Relaxed structures: TiWGa6

In TiWGa6, every Ti atom was replaced by Hf or Ta. Each began in the structure of TiWGa6, and the atoms and the lattice relaxed within its symmetry.

TiWGa6 (C2/m), relaxed in r2SCAN (VASP):
{"group": "C2/m", "cell": {"a": 9.354, "b": 3.736, "c": 7.535, "beta": 113.67}, "sites": [["Ga", "4i", 0.0002, 0.5, 0.2525], ["Ga", "4i", 0.248, 0, 0.872], ["Ga", "4i", 0.2489, 0.5, 0.6235], ["Ti", "2c", 0, 0, 0.5], ["W", "2a", 0, 0, 0]]}

HfWGa6 (C2/m), relaxed in r2SCAN (VASP):
{"group": "C2/m", "cell": {"a": 9.496, "b": 3.799, "c": 7.615, "beta": 113.41}, "sites": [["Ga", "4i", 0.0008, 0.5, 0.758], ["Ga", "4i", 0.2482, 0, 0.372], ["Ga", "4i", 0.2491, 0, 0.8747], ["Hf", "2c", 0, 0, 0.5], ["W", "2a", 0, 0, 0]]}

TaWGa6 (C2/m), relaxed in r2SCAN (VASP):
{"group": "C2/m", "cell": {"a": 9.337, "b": 3.818, "c": 7.496, "beta": 113.68}, "sites": [["Ga", "4i", 0.0003, 0.5, 0.7562], ["Ga", "4i", 0.2494, 0.5, 0.6245], ["Ga", "4i", 0.2495, 0, 0.8751], ["Ta", "2c", 0, 0, 0.5], ["W", "2a", 0, 0, 0]]}
